Computed properties of TiCuAl2 (P4/mmm)

The starting structure is that of TiAl (P4/mmm), with half of the Ti replaced by Cu in one ordered arrangement.

How was it computed?
PBEsol: plane-wave DFT (GPAW), gave the structure
PET-MAD-S 1.6: machine-learned potential, relaxed for itself

Computing times, on virtual CPUs of a shared server
Method | k-points | One run
PBEsol (GPAW) | 13×13×5 | 49 s on 2 CPUs
PET-MAD-S 1.6 | n/a | under 1 s on 1 CPU
One run is the wall time to compute the 4-atom cell from scratch, at fixed geometry with those k-points, plus any analysis of its bands, orbitals and charges, which differs between methods.

The density of states is a broadened average over interpolated bands, and can be 20% or more from the value at the Fermi level itself. The Fermi velocity is from interpolated bands, which at times puts it 10 to 20% too low.

Where are the atoms?
The crystal is tetragonal (P4/mmm). Its primitive cell in extended XYZ format, in Å:
4
Lattice="2.8521 0 0 0 2.8521 0 0 0 7.054" pbc="T T T"
Al 0 0 5.115
Al 0 0 1.939
Ti 1.426 1.426 0
Cu 1.426 1.426 3.527

What is known of its stability?
At 0 K, PBEsol finds no imaginary vibration at the zone centre.

What does the calculation predict?
Property | PBEsol | PET-MAD-S 1.6
Formation energy (eV/atom) | −0.337 | −0.364
Volume per atom (Å³) | 14.35 | 14.38
Bulk modulus (GPa) | n/a | 118
Density of states at E_F (states/eV per atom) | 0.55 | n/a
Highest phonon at Γ (cm⁻¹) | 297 | 296
Mean Fermi velocity (10⁵ m/s) | 3.8 | n/a

It has no band gap in PBEsol, and the states at the Fermi level are mainly Ti d. The force field EAM has no result, as it relaxes the parent to another structure.